LaMg4Si3 (P4/mmm)

This crystal was derived from BaMg4Si3 (P4/mmm) by replacing Ba by La.

PBEsol: plane-wave DFT (VASP), gave the structure
PET-OMAD-S: machine-learned potential, relaxed for itself

Computing times, on virtual CPUs of a shared server
Method | k-points | One run
PBEsol (VASP) | 9×9×5 | 2 min on 1 CPU
LAK (VASP) | 9×9×5 | 7.7 min on 1 CPU
PET-OMAD-S | n/a | under 1 s on 1 CPU
One run is the wall time to compute the 8-atom cell from scratch, at fixed geometry with those k-points, plus any analysis of its bands, orbitals and charges, which differs between methods.

The density of states is a broadened average over interpolated bands, and can be 20% or more from the value at the Fermi level itself.

Tetragonal, P4/mmm (No. 123), with a = 4.418 Å, c = 8.608 Å
Mg 4i (0, 1/2, 0.317)
Si 1b (0, 0, 1/2), 2h (1/2, 1/2, 0.136)
La 1a (0, 0, 0)

Method | Formation energy (eV/atom) | Volume per atom (Å³) | Bulk modulus (GPa) | Density of states at E_F (states/eV per atom)
PBEsol | −0.337 | 21.01 | n/a | 0.31
PET-OMAD-S | −0.312 | 20.97 | 60 | n/a

It has no band gap in PBEsol.

At 0 K, PET-OMAD-S finds no imaginary vibration in a supercell of 32 atoms.